Relaxed structures: Sn2SSe

One point defect at a time was put into Sn2SSe: Se vacancy; S-on-Se antisite. The perfect cell has 32 atoms. Its lattice was held, and the atoms relaxed.

A neutral Se vacancy in Sn2SSe (Pmn21), 32-atom cell, relaxed in rVV10:
31
Lattice="0 0 9.0409 8.3124 0 4.5204 0 11.697 0" pbc="T T T"
S 0.006 4.67 0.101
Se 0.048 10.484 2.188
S 2.078 6.984 2.376
Sn 2.078 4.378 2.84
Sn 6.208 10.158 4.029
Sn 2.078 10.566 4.229
Se 6.18 1.253 4.354
S 0.011 4.642 4.595
S 4.146 4.642 4.595
Sn 0.021 7.289 5.08
Sn 4.135 7.289 5.08
Sn 8.3 7.29 5.154
Sn 0.267 1.481 6.039
Sn 3.89 1.481 6.039
Sn 8.279 1.546 6.226
Se 4.165 10.451 6.637
S 2.078 7.013 6.853
S 6.213 6.997 6.872
Sn 2.078 4.407 7.379
Sn 6.214 4.367 7.373
Sn 2.078 10.104 8.544
Sn 6.261 10.158 8.55
Se 2.078 1.206 8.853
Se 6.288 1.253 8.875
S 4.15 4.67 9.141
Sn 4.169 7.29 9.674
Sn 4.189 1.546 10.747
Se 4.108 10.484 11.228
Se 8.304 10.451 11.157
S 6.256 6.997 11.392
Sn 6.254 4.367 11.893

A neutral S-on-Se antisite in Sn2SSe (Pmn21), 32-atom cell, relaxed in rVV10:
32
Lattice="0 0 9.0409 8.3124 0 4.5204 0 11.697 0" pbc="T T T"
S 0.002 4.683 0.087
Sn 0.002 7.301 0.611
Sn 0.001 1.568 1.735
Se 0.006 10.473 2.123
S 2.078 6.988 2.356
Sn 2.078 4.372 2.863
Sn 6.239 10.15 3.994
Sn 2.078 10.209 4.031
S 2.078 1.181 4.406
Se 6.241 1.251 4.361
S 4.157 4.673 4.603
Sn 0.003 7.3 5.116
Sn 4.153 7.3 5.116
Sn 0.065 1.562 6.182
Sn 4.092 1.562 6.182
Se 0.002 10.458 6.619
Se 4.154 10.458 6.619
S 2.078 7.009 6.864
S 6.231 7.009 6.867
Sn 2.078 4.392 7.384
Sn 6.229 4.387 7.378
Sn 2.078 10.133 8.51
Sn 6.23 10.15 8.514
Se 2.078 1.237 8.888
Se 6.227 1.251 8.882
S 4.154 4.683 9.128
S 8.311 4.673 9.124
Sn 4.154 7.301 9.651
Sn 4.155 1.568 10.776
Se 4.15 10.473 11.164
S 6.238 7.009 11.388
Sn 6.239 4.387 11.898
